Computed properties of TaWNb2 (Fm-3m)

TaWNb2 was derived from TaWMo2 (Fm-3m; itself made from TiWMo2 by substitution) by replacing Mo by Nb.

Method
We optimised the atoms and lattice with plane-wave PBEsol in our DFT code, keeping the symmetry. For comparison we relaxed it with the machine-learned potential PET-MAD-S 1.6.

Computing times, on virtual CPUs of a shared Intel Xeon (Granite Rapids) server
Method | k-points | One run
PBEsol (our DFT code) | 10×10×10 | 12 s on 1 CPU
r2SCAN (our DFT code) | 10×10×10 | 92 s on 1 CPU
PET-MAD-S 1.6 | n/a | under 1 s on 1 CPU
One run is the wall time to compute the 4-atom cell from scratch, at fixed geometry with those k-points, plus any analysis of its bands, orbitals and charges, which differs between methods.

The plasma energy is the unscreened one, from the bands' slopes on the Fermi surface, which was sampled on a fine grid of its own, and not on the k-mesh. It is not the plasmon's energy, which is shifted by transitions between bands. Among metals that have been measured, Drude fits to optical data mostly come within 10% of such values for simple and noble metals. They are up to about 40% lower for transition metals and their compounds, and lower still for strongly correlated ones. Spin-orbit coupling can matter with Ta and W: in tests on metals with 5d elements, it lowered the plasma energy by 5% typically and 17% at most. The resistivity is only the part that phonons cause in a perfect, ordered crystal, by the Boltzmann equation with harmonic phonons and no thermal expansion. ABINIT's is scaled to our DFT code's plasma energy. In tests, half of 39 compounds measured 1.2 to 2 times PBEsol's, in part from their defects. A third measured more, carbides often several times as much, and a few somewhat less. Spin-orbit coupling is left out, and can matter with Ta or W: in tests with Ta, W, Re, Ir and Pt, leaving it out put the resistivity 4 to 36% low.

Structure
data_TaWNb2
_symmetry_space_group_name_H-M 'Fm-3m'
_symmetry_Int_Tables_number 225
_cell_length_a 6.474
_cell_length_b 6.474
_cell_length_c 6.474
_cell_angle_alpha 90
_cell_angle_beta 90
_cell_angle_gamma 90
loop_
_atom_site_label
_atom_site_fract_x
_atom_site_fract_y
_atom_site_fract_z
Nb1 0.25 0.25 0.25
Ta1 0 0 0.5
W1 0 0 0

Properties
Method | Formation energy (eV/atom) | Volume per atom (Å³) | Resistivity from phonons at 300 K (mean over directions), in μΩ cm | Drude plasma energy (mean over directions), in eV
PBEsol | −0.022 | 16.96 | 9.15 | 8.69
PET-MAD-S 1.6 | −0.019 | 17.51 | n/a | n/a

It has no band gap in PBEsol, and the states at the Fermi level are mainly Nb d and Ta d.

Stability
At 0 K, PBEsol finds no imaginary vibration in a supercell of 108 atoms.